Relaxed structures: Ge3SiC4

In Ge3SiC4, every Si atom was replaced by Sn or Pb. Each began in the structure of Ge3SiC4, and the atoms and the lattice relaxed within its symmetry.

Ge3SiC4 (Pm), relaxed in r2SCAN (VASP):
{"group": "Pm", "cell": {"a": 4.661, "b": 2.887, "c": 7.242, "beta": 92.25}, "sites": [["C", "1a", 0.2917, 0, 0.7166], ["C", "1b", 0.477, 0.5, 0.6972], ["C", "1b", 0.5298, 0.5, 0.3416], ["C", "1b", 0.6654, 0.5, 0.527], ["Ge", "1a", 0.2727, 0, 0.2718], ["Ge", "1a", 0.9589, 0, 0.5265], ["Ge", "1b", 0.6829, 0.5, 0.9651], ["Si", "1a", 0.1217, 0, 0.9543]]}

Ge3SiC4 (Pm), relaxed in PBEsol (VASP):
{"group": "Pm", "cell": {"a": 4.671, "b": 2.846, "c": 7.212, "beta": 91.79}, "sites": [["C", "1a", 0.2956, 0, 0.7158], ["C", "1b", 0.473, 0.5, 0.6944], ["C", "1b", 0.5368, 0.5, 0.3384], ["C", "1b", 0.6639, 0.5, 0.5258], ["Ge", "1a", 0.2719, 0, 0.2721], ["Ge", "1a", 0.96, 0, 0.5291], ["Ge", "1b", 0.6755, 0.5, 0.9695], ["Si", "1a", 0.1232, 0, 0.9548]]}

Ge3SnC4 (Pm), unstable to distortion according to a learned potential, relaxed in r2SCAN (VASP):
{"group": "Pm", "cell": {"a": 4.765, "b": 2.924, "c": 8.187, "beta": 94.32}, "sites": [["C", "1a", 0.2933, 0, 0.6906], ["C", "1b", 0.4703, 0.5, 0.6809], ["C", "1b", 0.5166, 0.5, 0.3721], ["C", "1b", 0.6595, 0.5, 0.5337], ["Ge", "1a", 0.275, 0, 0.3021], ["Ge", "1a", 0.9509, 0, 0.531], ["Ge", "1b", 0.6654, 0.5, 0.9171], ["Sn", "1a", 0.1691, 0, 0.9725]]}

Ge3SnC4 (Pm), unstable to distortion according to a learned potential, relaxed in PBEsol (VASP):
{"group": "Pm", "cell": {"a": 4.791, "b": 2.893, "c": 8.124, "beta": 94.02}, "sites": [["C", "1a", 0.2971, 0, 0.6899], ["C", "1b", 0.4669, 0.5, 0.6797], ["C", "1b", 0.522, 0.5, 0.3712], ["C", "1b", 0.6592, 0.5, 0.5345], ["Ge", "1a", 0.277, 0, 0.3015], ["Ge", "1a", 0.9525, 0, 0.5321], ["Ge", "1b", 0.6614, 0.5, 0.9193], ["Sn", "1a", 0.1639, 0, 0.9717]]}

Ge3PbC4 (Pm), unstable to distortion according to a learned potential, relaxed in PBEsol (VASP):
{"group": "Pm", "cell": {"a": 4.768, "b": 2.873, "c": 8.647, "beta": 98.67}, "sites": [["C", "1a", 0.2815, 0, 0.3397], ["C", "1b", 0.4366, 0.5, 0.3424], ["C", "1b", 0.619, 0.5, 0.6306], ["C", "1b", 0.6993, 0.5, 0.4765], ["Ge", "1a", 0.3933, 0, 0.6947], ["Ge", "1a", 0.977, 0, 0.4597], ["Ge", "1b", 0.5549, 0.5, 0.1171], ["Pb", "1a", 0.0384, 0, 0.9392]]}
